Relaxed structures: Au

The outermost plane of Au on both faces of a (110) film of Au was replaced by Pd, Ag or Pt. The film has 9 atoms in its cell. They relaxed, at the in-plane lattice that an earlier step gave it.

A (110) film of Au, about 13 Å thick, relaxed in PBEsol:
9
Lattice="2.8862 0 0 0 4.0817 0 0 0 24.5358" pbc="T T F"
Au 1.443 2.041 6.608
Au 0 0 7.868
Au 1.443 2.041 9.419
Au 0 0 10.819
Au 1.443 2.041 12.268
Au 0 0 13.716
Au 1.443 2.041 15.117
Au 0 0 16.668
Au 1.443 2.041 17.928

A (110) film of Au, about 13 Å thick, with Pd for the outermost Au, relaxed in PBEsol:
9
Lattice="2.8862 0 0 0 4.0817 0 0 0 24.3074" pbc="T T F"
Pd 1.443 2.041 6.649
Au 0 0 7.743
Au 1.443 2.041 9.319
Au 0 0 10.704
Au 1.443 2.041 12.154
Au 0 0 13.604
Au 1.443 2.041 14.988
Au 0 0 16.564
Pd 1.443 2.041 17.658

A (110) film of Au, about 13 Å thick, with Ag for the outermost Au, relaxed in PBEsol:
9
Lattice="2.8862 0 0 0 4.0817 0 0 0 24.3074" pbc="T T F"
Ag 1.443 2.041 6.486
Au 0 0 7.752
Au 1.443 2.041 9.286
Au 0 0 10.711
Au 1.443 2.041 12.154
Au 0 0 13.597
Au 1.443 2.041 15.022
Au 0 0 16.555
Ag 1.443 2.041 17.822

A (110) film of Au, about 13 Å thick, with Pt for the outermost Au, relaxed in PBEsol:
9
Lattice="2.8862 0 0 0 4.0817 0 0 0 24.3074" pbc="T T F"
Pt 1.443 2.041 6.665
Au 0 0 7.669
Au 1.443 2.041 9.344
Au 0 0 10.698
Au 1.443 2.041 12.154
Au 0 0 13.61
Au 1.443 2.041 14.964
Au 0 0 16.639
Pt 1.443 2.041 17.643
